Relaxed structures: HgS

One point defect at a time was put into HgS: Hg vacancy (site 3 of 3); S interstitial. The perfect cell has 36 atoms. Its lattice was held, and the atoms relaxed.

A neutral Hg vacancy (site 3 of 3) in HgS (P63mc), 36-atom cell, spin-polarized, relaxed in PBE:
{"group": "P31m", "cell": {"a": 7.34, "c": 20.758}, "sites": [["Hg", "1a", 0, 0, 0.0009], ["Hg", "2b", "1/3", "2/3", 0.0006], ["Hg", "2b", "1/3", "2/3", 0.4886], ["Hg", "3c", 0, 0.3324, 0.8314], ["Hg", "3c", 0, 0.3335, 0.1702], ["Hg", "3c", 0, 0.6668, 0.3413], ["Hg", "3c", 0, 0.6738, 0.6607], ["S", "1a", 0, 0, 0.126], ["S", "1a", 0, 0, 0.6224], ["S", "2b", "1/3", "2/3", 0.1258], ["S", "2b", "1/3", "2/3", 0.6242], ["S", "3c", 0, 0.3332, 0.9578], ["S", "3c", 0, 0.3335, 0.2937], ["S", "3c", 0, 0.666, 0.7903], ["S", "3c", 0, 0.6781, 0.4622]]}
